Relaxed structures: In5GaS8

One point defect at a time was put into In5GaS8: S vacancy (next to 1 Ga and 3 In); In vacancy (6-fold site); H interstitial. The perfect cell has 28 atoms. Its lattice was held, and the atoms relaxed.

A neutral S vacancy (next to 1 Ga and 3 In) in In5GaS8 (I-4), 28-atom cell, relaxed in r2SCAN:
27
Lattice="0 0 -7.8868 0 9.1142 0 9.1142 0 0" pbc="T T T"
In 0.123 9.095 -7.852
In 2.497 5.839 -7.664
S 8.726 6.812 -7.023
In 6.772 2.487 -6.86
S 4.204 2.087 -6.814
S 0.244 2.16 -6.71
S 5.075 6.973 -6.749
Ga 4.472 9.066 -5.958
S 2.253 4.817 -5.052
S 6.557 0.421 -4.99
S 6.748 4.17 -4.904
In 7.156 6.872 -4.901
S 2.456 8.834 -4.916
In 2.033 2.252 -4.78
In 4.481 4.7 -4.076
In 6.675 2.047 -2.965
S 0.125 2.345 -3.049
S 5.071 6.851 -2.961
S 4.094 2.568 -2.855
S 8.772 6.503 -2.818
In 2.348 7.313 -2.689
Ga 0.141 4.342 -1.89
S 2.3 0.147 -1.014
S 6.931 0.382 -0.951
S 7.03 4.068 -1.032
In 6.734 6.785 -0.932
In 2.298 2.773 -0.819

A neutral S vacancy (next to 1 Ga and 3 In) in In5GaS8 (I-4), 28-atom cell, relaxed in PBEsol:
27
Lattice="0 0 -7.7955 0 9.0415 0 9.0415 0 0" pbc="T T T"
In 0.13 9.005 -7.785
In 2.392 5.881 -7.61
S 8.678 6.734 -6.932
In 6.723 2.442 -6.79
S 4.138 2.086 -6.704
S 4.995 6.852 -6.652
S 0.261 2.138 -6.637
Ga 4.418 8.96 -5.901
S 6.506 0.414 -4.957
S 2.211 4.83 -5.026
S 2.375 8.745 -4.908
S 6.742 4.124 -4.826
In 7.13 6.826 -4.817
In 2.039 2.256 -4.711
In 4.454 4.681 -4.096
In 6.633 2.059 -2.954
S 0.165 2.319 -2.951
S 4.997 6.817 -2.942
S 4.045 2.563 -2.834
S 8.772 6.456 -2.729
In 2.33 7.268 -2.743
Ga 0.16 4.323 -1.784
S 2.346 0.079 -0.976
S 6.958 4.045 -1.028
S 6.859 0.38 -0.934
In 6.646 6.726 -0.894
In 2.288 2.719 -0.79

A neutral In vacancy (6-fold site) in In5GaS8 (I-4), 28-atom cell, relaxed in r2SCAN:
27
Lattice="0 0 -7.8868 0 9.1142 0 9.1142 0 0" pbc="T T T"
In 6.845 2.39 -7.037
In 0.905 8.705 -7.048
S 0.414 2.07 -6.916
S 4.157 2.12 -6.91
S 8.584 6.749 -6.95
S 4.98 7.027 -6.804
Ga 4.456 0.003 -6.05
S 6.56 0.422 -5.023
S 6.771 4.071 -4.973
S 2.387 5.05 -4.983
In 6.948 6.863 -4.996
In 2.003 2.522 -4.929
S 2.409 8.923 -4.935
In 4.555 4.596 -3.978
In 6.747 2.01 -2.977
S 4.11 2.365 -3
S 0.278 2.462 -2.991
S 5.018 6.827 -2.956
S 8.63 6.661 -2.924
In 2.216 6.896 -2.895
Ga 9.033 4.533 -2.021
S 6.954 4.155 -1.089
S 2.385 8.841 -1.11
S 7.002 0.52 -0.981
In 2.378 2.322 -1.048
S 1.909 4.873 -1.013
In 6.681 7.091 -0.886

A neutral In vacancy (6-fold site) in In5GaS8 (I-4), 28-atom cell, relaxed in PBEsol:
27
Lattice="0 0 -7.7955 0 9.0415 0 9.0415 0 0" pbc="T T T"
In 0.873 8.635 -6.981
S 0.408 2.067 -6.851
In 6.774 2.37 -6.944
S 8.534 6.644 -6.886
S 4.105 2.112 -6.83
S 4.915 6.932 -6.721
Ga 4.392 9.026 -5.986
S 6.503 0.414 -4.98
In 2.015 2.517 -4.889
S 6.749 4.033 -4.892
S 2.377 5.05 -4.945
In 6.895 6.811 -4.95
S 2.36 8.846 -4.859
In 4.53 4.569 -3.919
S 4.07 2.332 -2.976
S 0.291 2.44 -2.954
In 6.691 1.991 -2.936
S 8.561 6.632 -2.89
In 2.196 6.837 -2.859
S 4.97 6.806 -2.925
Ga 8.952 4.51 -1.999
In 2.324 2.304 -1.051
S 6.867 4.13 -1.087
S 2.434 8.751 -1.07
S 7.026 0.504 -0.952
S 1.892 4.862 -0.973
In 6.617 7.02 -0.87

A neutral H interstitial in In5GaS8 (I-4), 28-atom cell, relaxed in r2SCAN:
29
Lattice="0 0 -7.8868 0 9.1142 0 9.1142 0 0" pbc="T T T"
S 0.408 2.03 -6.967
S 8.715 6.978 -6.968
In 6.915 2.401 -6.889
In 2.191 6.619 -6.87
S 4.199 2.14 -6.695
S 4.893 6.916 -6.627
Ga 4.561 9.11 -5.837
S 2.48 8.683 -4.957
S 6.633 0.378 -4.913
S 6.89 4.078 -4.863
S 2.21 4.924 -4.872
In 1.802 2.123 -4.756
In 7.243 6.896 -4.808
In 4.537 4.477 -4.154
H 0.065 4.243 -3.38
S 4.958 6.66 -2.991
In 6.842 2.079 -2.862
S 4.15 2.338 -2.942
In 2.379 7.063 -2.907
S 0.345 1.69 -2.647
S 8.78 7.094 -2.614
Ga 9.069 4.836 -1.975
S 7.067 4.177 -1.021
S 2.052 4.903 -1.009
In 2.53 2.282 -0.867
S 6.608 0.438 -0.837
In 6.421 6.804 -0.824
S 2.512 8.597 -0.829
In 9.109 9.046 -0.63

A neutral H interstitial in In5GaS8 (I-4), 28-atom cell, relaxed in PBEsol:
29
Lattice="0 0 -7.7955 0 9.0415 0 9.0415 0 0" pbc="T T T"
S 0.425 2.024 -6.895
S 8.615 6.904 -6.915
In 6.878 2.379 -6.791
In 2.16 6.576 -6.782
S 4.15 2.169 -6.554
S 4.873 6.822 -6.509
Ga 4.525 9.034 -5.74
S 2.435 8.595 -4.887
S 6.608 0.379 -4.847
S 6.909 4.047 -4.79
S 2.124 4.904 -4.793
In 1.8 2.107 -4.689
In 7.188 6.835 -4.746
In 4.504 4.435 -4.24
H 0.051 4.237 -3.416
S 4.1 2.319 -2.959
S 4.948 6.592 -3.002
In 2.371 6.961 -2.859
In 6.759 2.073 -2.814
S 0.344 1.739 -2.571
S 8.695 7.044 -2.57
Ga 8.996 4.757 -1.957
S 6.991 4.139 -1.004
S 2.054 4.87 -1.008
In 2.538 2.262 -0.857
S 6.511 0.436 -0.804
In 6.364 6.747 -0.825
S 2.526 8.521 -0.805
In 9.035 8.982 -0.626
